Relaxed structures: Ni2CuIn

Films of Ni2CuIn with (100) faces were cut to different thicknesses. Each has the bulk's composition, and bare surfaces. The in-plane lattice was held at the bulk's, and all atoms relaxed.

The (100) surface of Ni2CuIn (I-4m2), 3.7 Å film, relaxed in r2SCAN:
8
Lattice="7.3233 0 0 0 3.7603 0 0 0 14.8696" pbc="T T F"
In 2.747 0 5.741
Cu 6.408 1.88 6.504
Ni 1.558 1.88 7.352
Ni 3.934 1.88 7.352
Ni 0.272 0 7.518
Ni 5.22 0 7.518
Cu 2.746 0 8.366
In 6.408 1.88 9.129

The (100) surface of Ni2CuIn (I-4m2), 3.7 Å film, relaxed in PBEsol:
8
Lattice="7.3174 0 0 0 3.7391 0 0 0 14.8696" pbc="T T F"
In 2.745 0 5.741
Cu 6.402 1.87 6.517
Ni 1.559 1.87 7.327
Ni 3.929 1.87 7.328
Ni 0.27 0 7.542
Ni 5.218 0 7.543
Cu 2.743 0 8.352
In 6.404 1.87 9.128

The (100) surface of Ni2CuIn (I-4m2), 5.6 Å film, relaxed in r2SCAN:
12
Lattice="7.3233 0 0 0 3.7603 0 0 0 16.7391" pbc="T T F"
In 1.879 0 6.319
Ni 5.447 0 6.622
Cu 0.007 1.88 6.602
Ni 3.639 1.88 6.664
Ni 0.081 0 8.37
Cu 3.587 0 8.37
Ni 1.835 1.88 8.37
In 5.508 1.88 8.37
Ni 5.447 0 10.117
Cu 0.007 1.88 10.138
Ni 3.639 1.88 10.075
In 1.879 0 10.42

The (100) surface of Ni2CuIn (I-4m2), 5.6 Å film, relaxed in PBEsol:
12
Lattice="7.3174 0 0 0 3.7391 0 0 0 16.7391" pbc="T T F"
In 1.875 0 6.332
Ni 5.443 0 6.622
Cu 0.002 1.87 6.605
Ni 3.643 1.87 6.668
Ni 0.079 0 8.37
Cu 3.586 0 8.37
Ni 1.832 1.87 8.37
In 5.505 1.87 8.37
Ni 5.443 0 10.117
Cu 0.002 1.87 10.134
Ni 3.643 1.87 10.071
In 1.875 0 10.407

The (100) surface of Ni2CuIn (I-4m2), 7.5 Å film, relaxed in r2SCAN:
16
Lattice="7.3233 0 0 0 3.7603 0 0 0 18.6087" pbc="T T F"
In 1.901 0 6.286
Ni 5.428 0 6.646
Ni 3.718 1.88 6.63
Cu 7.266 1.88 6.576
Ni 0.014 0 8.242
Ni 1.842 1.88 8.248
Cu 3.646 0 8.367
In 5.479 1.88 8.475
In 1.817 0 10.134
Cu 7.308 1.88 10.242
Ni 5.503 0 10.361
Ni 3.676 1.88 10.366
Ni 0.056 0 11.979
Cu 3.604 0 12.032
Ni 1.767 1.88 11.963
In 5.562 1.88 12.323

The (100) surface of Ni2CuIn (I-4m2), 7.5 Å film, relaxed in PBEsol:
16
Lattice="7.3174 0 0 0 3.7391 0 0 0 18.6087" pbc="T T F"
In 1.894 0 6.305
Ni 3.715 1.87 6.642
Cu 7.259 1.87 6.59
Ni 5.428 0 6.651
Ni 0.014 0 8.262
Ni 1.839 1.87 8.258
Cu 3.645 0 8.372
In 5.477 1.87 8.476
In 1.818 0 10.133
Cu 7.304 1.87 10.237
Ni 3.673 1.87 10.347
Ni 5.497 0 10.351
Ni 0.056 0 11.966
Cu 3.6 0 12.019
Ni 1.769 1.87 11.958
In 5.552 1.87 12.304

The (100) surface of Ni2CuIn (I-4m2), 9.3 Å film, relaxed in r2SCAN:
20
Lattice="7.3233 0 0 0 3.7603 0 0 0 20.4782" pbc="T T F"
In 1.911 0 6.29
Cu 7.291 1.88 6.564
Ni 5.415 0 6.652
Ni 3.689 1.88 6.654
Ni 0.049 0 8.248
Ni 1.828 1.88 8.292
Cu 3.617 0 8.393
In 5.505 1.88 8.433
In 1.785 0 10.239
Ni 5.532 0 10.239
Cu 0.035 1.88 10.239
Ni 3.609 1.88 10.239
In 5.505 1.88 12.045
Cu 3.617 0 12.085
Ni 0.049 0 12.231
Ni 1.828 1.88 12.186
Ni 5.415 0 13.827
Ni 3.689 1.88 13.824
Cu 7.291 1.88 13.914
In 1.911 0 14.188

The (100) surface of Ni2CuIn (I-4m2), 9.3 Å film, relaxed in PBEsol:
20
Lattice="7.3174 0 0 0 3.7391 0 0 0 20.4782" pbc="T T F"
In 1.902 0 6.312
Cu 7.281 1.87 6.581
Ni 5.417 0 6.661
Ni 3.687 1.87 6.67
Ni 0.049 0 8.269
Ni 1.824 1.87 8.305
Cu 3.616 0 8.399
In 5.501 1.87 8.441
In 1.789 0 10.239
Ni 5.528 0 10.239
Cu 0.034 1.87 10.239
Ni 3.609 1.87 10.239
In 5.501 1.87 12.038
Cu 3.616 0 12.079
Ni 0.049 0 12.209
Ni 1.824 1.87 12.174
Ni 5.417 0 13.817
Ni 3.687 1.87 13.808
Cu 7.281 1.87 13.897
In 1.902 0 14.166
